Relaxed structures: TaPt2

The crystal structure of TaPt2 was changed from I4/mmm to Cmcm or Immm. The composition was held, and the atoms and the lattice relaxed within each structure's symmetry.

TaPt2 (I4/mmm), relaxed in MS-PBEl (VASP):
{"group": "I4/mmm", "cell": {"a": 3.375, "c": 8.378}, "sites": [["Pt", "4e", 0, 0, 0.3373], ["Ta", "2a", 0, 0, 0]]}

TaPt2 (I4/mmm), relaxed in WC (SIESTA):
{"group": "I4/mmm", "cell": {"a": 3.371, "c": 8.43}, "sites": [["Pt", "4e", 0, 0, 0.3378], ["Ta", "2a", 0, 0, 0]]}

TaPt2 (Cmcm), relaxed in WC (SIESTA):
{"group": "Cmcm", "cell": {"a": 8.426, "b": 4.793, "c": 4.729}, "sites": [["Pt", "8g", 0.1626, 0.2144, 0.25], ["Ta", "4c", 0, 0.2738, 0.75]]}

TaPt2 (Immm), relaxed in MS-PBEl (VASP):
{"group": "Immm", "cell": {"a": 2.803, "b": 3.922, "c": 8.469}, "sites": [["Pt", "4i", 0, 0, 0.3359], ["Ta", "2a", 0, 0, 0]]}

TaPt2 (Immm), relaxed in WC (SIESTA):
{"group": "Immm", "cell": {"a": 2.815, "b": 3.924, "c": 8.482}, "sites": [["Pt", "4i", 0, 0, 0.336], ["Ta", "2a", 0, 0, 0]]}
